SnPbMg2Se2Te2 (P3m1)

SnPbMg2Se2Te2 was built from SnZnSeTe (P63mc; itself made from GaTe by substitution) by replacing Zn by Mg, then making a 1 + 1 superlattice of Sn and Pb (0001) planes (on the ordered crystal's own axes).

HSE06: hybrid DFT (VASP), gave the structure
r2SCAN: meta-GGA DFT (VASP), relaxed for itself
PET-OMat-S: machine-learned potential, relaxed for itself
GLLB-SC: DFT with a model potential (GPAW), at the HSE06 geometry

Computing times, on virtual CPUs of a shared Intel Xeon server
Method | k-points | One run
HSE06 (VASP) | 4×4×1 | not given
r2SCAN (VASP) | 7×7×2 | not given
GLLB-SC (GPAW) | 7×7×2 | 60 s on 2 CPUs
r2SCAN0 (VASP) | 4×4×1 | not given
PET-OMat-S | n/a | under 1 s on 1 CPU
One run is the wall time to compute the 8-atom cell from scratch, at fixed geometry with those k-points, plus any analysis of its bands, orbitals and charges, which differs between methods. Semilocal runs correct the energies, forces and stresses of HSE06 (VASP) for a coarse k-mesh, and a single run's time leaves them out.

Spin-orbit coupling is left out of the properties listed below, though the crystal holds Pb and Te. The HSE06 k-mesh is coarse, which can put its gap about 0.05 eV off.

Trigonal, P3m1 (No. 156), with a = 4.257 Å, c = 16.305 Å
Mg 1c (2/3, 1/3, 0.8933), 1b (1/3, 2/3, 0.3980)
Se 1b (1/3, 2/3, 0.8480), 1c (2/3, 1/3, 0.3519)
Pb 1b (1/3, 2/3, 0.1786)
Sn 1c (2/3, 1/3, 0.6798)
Te 1c (2/3, 1/3, 0.0727), 1b (1/3, 2/3, 0.5777)

Mg has 3 Se at 2.57 and 1 Te at 2.93 Å; Sn has 3 Te at 2.97 Å.

At 0 K, PET-OMat-S finds no imaginary vibration in a supercell of 32 atoms.

Property | HSE06 | r2SCAN | PET-OMat-S | GLLB-SC
Band gap (eV) | 1.47 | 1.22 | n/a | 1.89
Formation energy (eV/atom) | −0.751 | −0.785 | −0.668 | n/a
Volume per atom (Å³) | 31.99 | 32.09 | 32.74 | n/a
Bulk modulus (GPa) | n/a | n/a | 27 | n/a
Harmonic-mean electron mass (m_e) | 0.337 | n/a | n/a | n/a
Harmonic-mean hole mass (m_e) | 0.50 | 0.53 | n/a | 0.59

In HSE06 the gap is indirect.